Relaxed structures: Ga2SbBi

In Ga2SbBi, one Bi atom in 8 was replaced by P, Ge or Sn. All runs used one cell of 32 atoms, in which the atoms and the lattice relaxed.

P substituting for Bi in Ga2SbBi (P-4m2), 1 in 8, relaxed in r2SCAN (VASP):
{"group": "I-42m", "cell": {"a": 12.359, "c": 12.422}, "sites": [["Bi", "2b", 0, 0, 0.5], ["Bi", "4c", 0, 0.5, 0], ["Bi", "8i", 0.2469, 0.2469, 0.9994], ["Ga", "8i", 0.1125, 0.1125, 0.8851], ["Ga", "8i", 0.1265, 0.1265, 0.3704], ["Ga", "16j", 0.1248, 0.3722, 0.6308], ["P", "2a", 0, 0, 0], ["Sb", "16j", 0.0001, 0.2461, 0.2452]]}

P substituting for Bi in Ga2SbBi (P-4m2), 1 in 8, relaxed in PBEsol (VASP):
{"group": "I-42m", "cell": {"a": 12.332, "c": 12.357}, "sites": [["Bi", "2b", 0, 0, 0.5], ["Bi", "4c", 0, 0.5, 0], ["Bi", "8i", 0.2467, 0.2467, 0.9993], ["Ga", "8i", 0.1122, 0.1122, 0.8855], ["Ga", "8i", 0.1266, 0.1266, 0.3705], ["Ga", "16j", 0.1246, 0.372, 0.6312], ["P", "2a", 0, 0, 0], ["Sb", "16j", 0.0001, 0.2458, 0.7551]]}

Ge substituting for Bi in Ga2SbBi (P-4m2), 1 in 8, relaxed in r2SCAN (VASP):
{"group": "I-42m", "cell": {"a": 12.361, "c": 12.488}, "sites": [["Bi", "2b", 0, 0, 0.5], ["Bi", "4c", 0, 0.5, 0], ["Bi", "8i", 0.2474, 0.2474, 0.9979], ["Ga", "8i", 0.1133, 0.1133, 0.8828], ["Ga", "8i", 0.126, 0.126, 0.3706], ["Ga", "16j", 0.1255, 0.373, 0.6303], ["Ge", "2a", 0, 0, 0], ["Sb", "16j", 0.0012, 0.2472, 0.7532]]}

Ge substituting for Bi in Ga2SbBi (P-4m2), 1 in 8, relaxed in PBEsol (VASP):
{"group": "I-42m", "cell": {"a": 12.31, "c": 12.453}, "sites": [["Bi", "2b", 0, 0, 0.5], ["Bi", "4c", 0, 0.5, 0], ["Bi", "8i", 0.2473, 0.2473, 0.9976], ["Ga", "8i", 0.1133, 0.1133, 0.8825], ["Ga", "8i", 0.126, 0.126, 0.3705], ["Ga", "16j", 0.1256, 0.3731, 0.6302], ["Ge", "2a", 0, 0, 0], ["Sb", "16j", 0.0014, 0.2472, 0.7532]]}

Sn substituting for Bi in Ga2SbBi (P-4m2), 1 in 8, relaxed in r2SCAN (VASP) (doubtful):
{"group": "I-42m", "cell": {"a": 12.415, "c": 12.563}, "sites": [["Bi", "2b", 0, 0, 0.5], ["Bi", "4c", 0, 0.5, 0], ["Bi", "8i", 0.2484, 0.2484, 0.999], ["Ga", "8i", 0.1197, 0.1197, 0.8738], ["Ga", "8i", 0.1257, 0.1257, 0.3706], ["Ga", "16j", 0.125, 0.3742, 0.1282], ["Sb", "16j", 0.0011, 0.2496, 0.7503], ["Sn", "2a", 0, 0, 0]]}

Sn substituting for Bi in Ga2SbBi (P-4m2), 1 in 8, relaxed in PBEsol (VASP):
{"group": "I-42m", "cell": {"a": 12.376, "c": 12.513}, "sites": [["Bi", "2b", 0, 0, 0.5], ["Bi", "4c", 0, 0.5, 0], ["Bi", "8i", 0.2486, 0.2486, 0.9989], ["Ga", "8i", 0.1199, 0.1199, 0.874], ["Ga", "8i", 0.1254, 0.1254, 0.3702], ["Ga", "16j", 0.125, 0.3741, 0.1284], ["Sb", "16j", 0.0012, 0.2496, 0.7505], ["Sn", "2a", 0, 0, 0]]}
